Relaxed structures: CdGeO3

The amount of Sb in CdGeO3 was varied, by putting it in place of one Cd atom in cells of 40 and 20 atoms. In each cell the atoms and the lattice relaxed.

CdGeO3 (R-3), relaxed in LDA (CP2K):
{"group": "R-3", "cell": {"a": 5.075, "c": 14.872}, "sites": [["Cd", "6c", 0, 0, 0.3677], ["Ge", "6c", 0, 0, 0.159], ["O", "18f", 0.011, 0.6162, 0.4288]]}

Sb substituting for Cd in CdGeO3 (R-3), 12.5% Sb, relaxed in r2SCAN (VASP):
{"group": "R3", "cell": {"a": 10.263, "c": 15.479}, "sites": [["Cd", "3a", 0, 0, 0.3653], ["Cd", "9b", 0.1628, 0.3339, 0.9645], ["Cd", "9b", 0.1692, 0.8276, 0.7018], ["Ge", "3a", 0, 0, 0.1615], ["Ge", "3a", 0, 0, 0.844], ["Ge", "9b", 0.0012, 0.5012, 0.8361], ["Ge", "9b", 0.1618, 0.3353, 0.4929], ["O", "9b", 0.001, 0.3014, 0.5699], ["O", "9b", 0.0013, 0.6945, 0.4334], ["O", "9b", 0.004, 0.8232, 0.5651], ["O", "9b", 0.025, 0.8609, 0.236], ["O", "9b", 0.0346, 0.171, 0.0958], ["O", "9b", 0.1401, 0.4669, 0.094], ["O", "9b", 0.1601, 0.0136, 0.771], ["O", "9b", 0.177, 0.1419, 0.9071], ["Sb", "3a", 0, 0, 0.627]]}

Sb substituting for Cd in CdGeO3 (R-3), 12.5% Sb, relaxed in PBEsol (Quantum ESPRESSO):
{"group": "R3", "cell": {"a": 10.286, "c": 15.332}, "sites": [["Cd", "3a", 0, 0, 0.3664], ["Cd", "9b", 0.1635, 0.3344, 0.9638], ["Cd", "9b", 0.1697, 0.8268, 0.7025], ["Ge", "3a", 0, 0, 0.1612], ["Ge", "3a", 0, 0, 0.8444], ["Ge", "9b", 0.001, 0.5014, 0.8368], ["Ge", "9b", 0.1622, 0.3347, 0.4927], ["O", "9b", 0.0005, 0.6943, 0.4317], ["O", "9b", 0.002, 0.3027, 0.5707], ["O", "9b", 0.0045, 0.8197, 0.5673], ["O", "9b", 0.0247, 0.8613, 0.2368], ["O", "9b", 0.035, 0.1715, 0.0947], ["O", "9b", 0.1411, 0.4676, 0.0936], ["O", "9b", 0.1599, 0.0148, 0.7683], ["O", "9b", 0.1762, 0.1421, 0.9069], ["Sb", "3a", 0, 0, 0.6309]]}

Sb substituting for Cd in CdGeO3 (R-3), 12.5% Sb, relaxed in LDA (CP2K):
{"group": "R3", "cell": {"a": 10.177, "c": 15.227}, "sites": [["Cd", "3a", 0, 0, 0.367], ["Cd", "9b", 0.1636, 0.3346, 0.9634], ["Cd", "9b", 0.1703, 0.8262, 0.7027], ["Ge", "3a", 0, 0, 0.1612], ["Ge", "3a", 0, 0, 0.8449], ["Ge", "9b", 0.0009, 0.5016, 0.8371], ["Ge", "9b", 0.1623, 0.3345, 0.4922], ["O", "9b", 0.0005, 0.6947, 0.4318], ["O", "9b", 0.002, 0.3023, 0.57], ["O", "9b", 0.0048, 0.8177, 0.5668], ["O", "9b", 0.0251, 0.8619, 0.2365], ["O", "9b", 0.0359, 0.1715, 0.0954], ["O", "9b", 0.1407, 0.4671, 0.0941], ["O", "9b", 0.1599, 0.0152, 0.7685], ["O", "9b", 0.1759, 0.1416, 0.9063], ["Sb", "3a", 0, 0, 0.6325]]}

Sb substituting for Cd in CdGeO3 (R-3), 25% Sb, spin-polarized, relaxed in r2SCAN (VASP):
20
Lattice="-2.5353 4.3913 0 2.5353 4.3913 0 -2.5353 1.4638 -11.2804" pbc="T T T"
Cd -2.535 4.391 -10.273
O -1.559 2.739 -9.198
O -1.593 6.064 -9.198
O -1.92 8.763 -9.198
Ge 0 5.855 -8.266
Ge -2.535 7.319 -8.145
O -0.516 4.423 -7.055
O -3.572 6.124 -7.055
O -0.983 7.019 -7.055
Cd -2.535 4.391 -6.338
Cd 0 5.855 -5.205
O -1.568 3.192 -4.137
O 1.013 4.153 -4.137
O -1.98 5.829 -4.137
Ge 0 2.928 -3.196
Ge -2.535 4.391 -3.087
O -0.776 1.466 -2.065
O -0.878 4.331 -2.065
O -0.881 7.377 -2.065
Sb 0 5.855 -0.928

Sb substituting for Cd in CdGeO3 (R-3), 25% Sb, spin-polarized, relaxed in PBEsol (Quantum ESPRESSO):
20
Lattice="-2.5405 4.4003 0 2.5405 4.4003 0 -2.5405 1.4668 -10.9657" pbc="T T T"
Cd -2.54 4.4 -10.065
O -1.551 2.732 -9.048
O -1.591 6.091 -9.048
O -1.939 8.778 -9.048
Ge 0 5.867 -8.093
Ge -2.54 7.334 -7.959
O -0.534 4.435 -6.893
O -3.574 6.12 -6.893
O -0.973 7.046 -6.893
Cd -2.54 4.4 -6.129
Cd 0 5.867 -5.017
O -1.572 3.203 -4.019
O 1.02 4.16 -4.019
O -1.988 5.837 -4.019
Ge 0 2.934 -3.055
Ge -2.54 4.4 -2.937
O -0.755 1.473 -1.924
O -0.888 4.318 -1.924
O -0.898 7.41 -1.924
Sb 0 5.867 -0.75

Sb substituting for Cd in CdGeO3 (R-3), 25% Sb, spin-polarized, relaxed in LDA (CP2K):
20
Lattice="-2.5128 4.3523 0 2.5128 4.3523 0 -2.5128 1.4508 -10.8368" pbc="T T T"
Cd -2.513 4.352 -9.98
O -1.531 2.698 -8.948
O -1.571 6.03 -8.948
O -1.924 8.681 -8.948
Ge 0 5.803 -8.011
Ge -2.513 7.254 -7.864
O -0.528 4.389 -6.828
O -3.536 6.053 -6.828
O -0.961 6.968 -6.828
Cd -2.513 4.352 -6.042
Cd 0 5.803 -4.942
O -1.553 3.173 -3.967
O 1.012 4.111 -3.967
O -1.972 5.773 -3.967
Ge 0 2.902 -3.017
Ge -2.513 4.352 -2.89
O -0.725 1.459 -1.9
O -0.887 4.251 -1.9
O -0.901 7.348 -1.9
Sb 0 5.803 -0.692
